Relaxed structures: CoPdNi10

One point defect at a time was put into CoPdNi10: Ni vacancy (site 4 of 7); Pd-on-Ni antisite (site 6 of 7). The perfect cell has 36 atoms. Its lattice was held, and the atoms relaxed.

A neutral Ni vacancy (site 4 of 7) in CoPdNi10 (Imm2), 36-atom cell, spin-polarized, relaxed in r2SCAN:
{"group": "Imm2", "cell": {"a": 7.507, "b": 8.18, "c": 12.866}, "sites": [["Co", "2a", 0, 0, 0.2211], ["Co", "4c", 0.1658, 0.5, 0.7239], ["Ni", "2a", 0, 0, 0.5496], ["Ni", "2a", 0, 0, 0.8968], ["Ni", "2b", 0, 0.5, 0.5594], ["Ni", "4c", 0.162, 0.5, 0.0461], ["Ni", "4c", 0.1653, 0.5, 0.3973], ["Ni", "4c", 0.1665, 0, 0.3885], ["Ni", "4c", 0.1675, 0, 0.0588], ["Ni", "4d", 0, 0.2448, 0.1076], ["Ni", "4d", 0, 0.2503, 0.444], ["Ni", "4d", 0, 0.2675, 0.7809], ["Ni", "8e", 0.1645, 0.2533, 0.9426], ["Ni", "8e", 0.1666, 0.2546, 0.6083], ["Ni", "8e", 0.167, 0.2379, 0.2791], ["Pd", "2b", 0, 0.5, 0.2218], ["Pd", "4c", 0.1664, 0, 0.7245]]}

A neutral Ni vacancy (site 4 of 7) in CoPdNi10 (Imm2), 36-atom cell, spin-polarized, relaxed in PBEsol:
{"group": "Imm2", "cell": {"a": 7.486, "b": 8.117, "c": 12.821}, "sites": [["Co", "2b", 0, 0.5, 0.5549], ["Co", "4c", 0.1664, 0, 0.0561], ["Ni", "2a", 0, 0, 0.892], ["Ni", "2b", 0, 0.5, 0.2298], ["Ni", "2b", 0, 0.5, 0.8833], ["Ni", "4c", 0.1631, 0, 0.3807], ["Ni", "4c", 0.1666, 0, 0.7301], ["Ni", "4c", 0.1672, 0.5, 0.392], ["Ni", "4c", 0.1688, 0.5, 0.7214], ["Ni", "4d", 0, 0.2326, 0.1146], ["Ni", "4d", 0, 0.2506, 0.7768], ["Ni", "4d", 0, 0.2541, 0.4412], ["Ni", "8e", 0.1652, 0.2472, 0.2764], ["Ni", "8e", 0.1665, 0.2458, 0.942], ["Ni", "8e", 0.1675, 0.2616, 0.612], ["Pd", "2a", 0, 0, 0.5564], ["Pd", "4c", 0.1662, 0.5, 0.0574]]}

A neutral Pd-on-Ni antisite (site 6 of 7) in CoPdNi10 (Imm2), 36-atom cell, spin-polarized, relaxed in r2SCAN:
{"group": "Imm2", "cell": {"a": 7.507, "b": 8.18, "c": 12.866}, "sites": [["Co", "2a", 0, 0, 0.8886], ["Co", "4c", 0.1713, 0.5, 0.3918], ["Ni", "2a", 0, 0, 0.2165], ["Ni", "2a", 0, 0, 0.5633], ["Ni", "2b", 0, 0.5, 0.5546], ["Ni", "4c", 0.1615, 0, 0.7256], ["Ni", "4c", 0.1665, 0, 0.0548], ["Ni", "4c", 0.1668, 0.5, 0.7157], ["Ni", "4c", 0.1708, 0.5, 0.0597], ["Ni", "4d", 0, 0.2452, 0.7748], ["Ni", "4d", 0, 0.2458, 0.1092], ["Ni", "4d", 0, 0.2624, 0.4454], ["Ni", "8e", 0.1661, 0.2386, 0.9457], ["Ni", "8e", 0.1668, 0.2493, 0.6104], ["Ni", "8e", 0.1708, 0.25, 0.276], ["Pd", "2b", 0, 0.5, 0.2244], ["Pd", "2b", 0, 0.5, 0.8889], ["Pd", "4c", 0.1663, 0, 0.3907]]}

A neutral Pd-on-Ni antisite (site 6 of 7) in CoPdNi10 (Imm2), 36-atom cell, spin-polarized, relaxed in PBEsol:
{"group": "Imm2", "cell": {"a": 7.486, "b": 8.117, "c": 12.821}, "sites": [["Co", "2a", 0, 0, 0.8888], ["Co", "4c", 0.1709, 0.5, 0.3915], ["Ni", "2a", 0, 0, 0.2172], ["Ni", "2a", 0, 0, 0.5627], ["Ni", "2b", 0, 0.5, 0.555], ["Ni", "4c", 0.1622, 0, 0.7252], ["Ni", "4c", 0.166, 0.5, 0.7165], ["Ni", "4c", 0.167, 0, 0.0553], ["Ni", "4c", 0.17, 0.5, 0.0596], ["Ni", "4d", 0, 0.2457, 0.7752], ["Ni", "4d", 0, 0.246, 0.1089], ["Ni", "4d", 0, 0.2615, 0.4449], ["Ni", "8e", 0.166, 0.2394, 0.9455], ["Ni", "8e", 0.1665, 0.2499, 0.6101], ["Ni", "8e", 0.1708, 0.2501, 0.2761], ["Pd", "2b", 0, 0.5, 0.2247], ["Pd", "2b", 0, 0.5, 0.8894], ["Pd", "4c", 0.1663, 0, 0.3906]]}
